Relaxed structures: MnFe5Pd2

In MnFe5Pd2, every Pd atom was replaced by Co, Ni or Pt. Each began in the structure of MnFe5Pd2, and the atoms and the lattice relaxed within its symmetry.

MnFe5Pd2 (Pmmm), spin-polarized, relaxed in vdW-DF2 (VASP):
{"group": "Pmmm", "cell": {"a": 4.181, "b": 4.238, "c": 6.395}, "sites": [["Fe", "1b", 0.5, 0, 0], ["Fe", "1e", 0, 0.5, 0], ["Fe", "1g", 0, 0.5, 0.5], ["Fe", "2t", 0.5, 0.5, 0.2397], ["Mn", "1d", 0.5, 0, 0.5], ["Pd", "2q", 0, 0, 0.2496]]}

MnFe5Co2 (Pmmm), spin-polarized, relaxed in PBEsol (VASP):
{"group": "Pmmm", "cell": {"a": 3.957, "b": 3.958, "c": 5.578}, "sites": [["Co", "2q", 0, 0, 0.2493], ["Fe", "1b", 0.5, 0, 0], ["Fe", "1e", 0, 0.5, 0], ["Fe", "1g", 0, 0.5, 0.5], ["Fe", "2t", 0.5, 0.5, 0.2494], ["Mn", "1d", 0.5, 0, 0.5]]}

MnFe5Co2 (Pmmm), spin-polarized, relaxed in vdW-DF2 (VASP):
{"group": "Pmmm", "cell": {"a": 4.098, "b": 4.105, "c": 5.782}, "sites": [["Co", "2q", 0, 0, 0.2488], ["Fe", "1b", 0.5, 0, 0], ["Fe", "1d", 0.5, 0, 0.5], ["Fe", "1e", 0, 0.5, 0], ["Fe", "2t", 0.5, 0.5, 0.2487], ["Mn", "1g", 0, 0.5, 0.5]]}

MnFe5Ni2 (Pmmm), spin-polarized, relaxed in PBEsol (VASP):
{"group": "Pmmm", "cell": {"a": 3.926, "b": 3.954, "c": 5.749}, "sites": [["Fe", "1b", 0.5, 0, 0], ["Fe", "1e", 0, 0.5, 0], ["Fe", "1g", 0, 0.5, 0.5], ["Fe", "2t", 0.5, 0.5, 0.2469], ["Mn", "1d", 0.5, 0, 0.5], ["Ni", "2q", 0, 0, 0.2491]]}

MnFe5Ni2 (Pmmm), spin-polarized, relaxed in vdW-DF2 (VASP):
{"group": "Pmmm", "cell": {"a": 4.068, "b": 4.104, "c": 5.983}, "sites": [["Fe", "1b", 0.5, 0, 0], ["Fe", "1e", 0, 0.5, 0], ["Fe", "1g", 0, 0.5, 0.5], ["Fe", "2t", 0.5, 0.5, 0.2455], ["Mn", "1d", 0.5, 0, 0.5], ["Ni", "2q", 0, 0, 0.249]]}

MnFe5Pt2 (Pmmm), spin-polarized, relaxed in PBEsol (VASP):
{"group": "Pmmm", "cell": {"a": 3.814, "b": 3.89, "c": 6.805}, "sites": [["Fe", "1b", 0.5, 0, 0], ["Fe", "1e", 0, 0.5, 0], ["Fe", "1g", 0, 0.5, 0.5], ["Fe", "2t", 0.5, 0.5, 0.2408], ["Mn", "1d", 0.5, 0, 0.5], ["Pt", "2q", 0, 0, 0.2481]]}

MnFe5Pt2 (Pmmm), spin-polarized, relaxed in vdW-DF2 (VASP) (doubtful: it relaxed to a cell whose proportions differ from the given one's by over 8%):
{"group": "Pmmm", "cell": {"a": 4.114, "b": 4.166, "c": 6.671}, "sites": [["Fe", "1b", 0.5, 0, 0], ["Fe", "1e", 0, 0.5, 0], ["Fe", "1g", 0, 0.5, 0.5], ["Fe", "2t", 0.5, 0.5, 0.2391], ["Mn", "1d", 0.5, 0, 0.5], ["Pt", "2q", 0, 0, 0.2496]]}

MnFe5Co2 (Pmmm), held on the lattice of MnFe5Pd2, spin-polarized, relaxed in r2SCAN (VASP):
{"group": "Pmmm", "cell": {"a": 4.135, "b": 4.191, "c": 6.108}, "sites": [["Co", "2q", 0, 0, 0.2423], ["Fe", "1b", 0.5, 0, 0], ["Fe", "1e", 0, 0.5, 0], ["Fe", "1g", 0, 0.5, 0.5], ["Fe", "2t", 0.5, 0.5, 0.2365], ["Mn", "1d", 0.5, 0, 0.5]]}

MnFe5Co2 (Pmmm), held on the lattice of MnFe5Pd2, spin-polarized, relaxed in PBEsol (VASP):
{"group": "Pmmm", "cell": {"a": 4.026, "b": 4.067, "c": 6.137}, "sites": [["Co", "2q", 0, 0, 0.2463], ["Fe", "1b", 0.5, 0, 0], ["Fe", "1e", 0, 0.5, 0], ["Fe", "1g", 0, 0.5, 0.5], ["Fe", "2t", 0.5, 0.5, 0.2437], ["Mn", "1d", 0.5, 0, 0.5]]}

MnFe5Co2 (Pmmm), held on the lattice of MnFe5Pd2, spin-polarized, relaxed in vdW-DF2 (VASP):
{"group": "Pmmm", "cell": {"a": 4.182, "b": 4.238, "c": 6.396}, "sites": [["Co", "2q", 0, 0, 0.2452], ["Fe", "1b", 0.5, 0, 0], ["Fe", "1e", 0, 0.5, 0], ["Fe", "1g", 0, 0.5, 0.5], ["Fe", "2t", 0.5, 0.5, 0.2402], ["Mn", "1d", 0.5, 0, 0.5]]}
